Computed properties of Tl6TaNbS4Se4 (Cmm2)

Tl6TaNbS4Se4 was built from Tl3NbS2Se2 (Fmm2; itself made from Tl3NbS4 by substitution) by replacing 50% of the Nb by Ta in an ordered pattern.

Method
We optimised the atoms and lattice with plane-wave PBE in VASP, keeping the symmetry. We then ran the hybrid HSE06@PBE (GPAW) and rSCAN (GPAW) on the result. For comparison we relaxed it with the machine-learned potential MACE-MPA-0.

Computing times, on virtual CPUs of a shared server
Method | k-points | One run
PBE (VASP) | 3×3×3 | not given
rSCAN (GPAW) | 3×3×3 | 20 min on 6 CPUs
HSE06@PBE (GPAW) | 2×2×2 | 2.7 min on 6 CPUs
MACE-MPA-0 | n/a | under 1 s on 1 CPU
One run is the wall time to compute the 16-atom cell from scratch, at fixed geometry with those k-points, plus any analysis of its bands, orbitals and charges, which differs between methods.

Spin-orbit coupling is left out of the properties listed below, though the crystal holds Tl. The formation energy's elemental references include the S8 molecule.

Structure
The crystal is orthorhombic (Cmm2). Its primitive cell in POSCAR format:
Tl6TaNbS4Se4
1.0
-5.415 -5.8054 0
-5.415 5.8054 0
0 0 -7.9834
S Se Ta Nb Tl
4 4 1 1 6
Direct
0.3311 0.3311 0.6582
0.831 0.831 0.1582
0.6689 0.6689 0.6582
0.169 0.169 0.1582
0.1741 0.8259 0.8194
0.6744 0.3256 0.3193
0.8259 0.1741 0.8194
0.3256 0.6744 0.3193
0 0 0.989
0.5 0.5 0.4889
0.5 0 0.0399
0 0.5 0.539
0 0 0.4773
0.5 0.5 0.9768
0.5 0 0.539
0 0.5 0.0399

Properties
Property | Method and value
Band gap (eV) | PBE gives 1.94, HSE06@PBE gives 2.55, rSCAN gives 2.14
Formation energy (eV/atom) | PBE gives −0.643, MACE-MPA-0 gives −0.646
Volume per atom (Å³) | PBE gives 31.37, MACE-MPA-0 gives 30.42
Harmonic-mean hole mass (m_e) | PBE gives 0.62

In PBE the gap is direct in this ordered cell; the valence edge is mainly Se p.

Stability
At 0 K, MACE-MPA-0 finds a vibration that is very soft or unstable.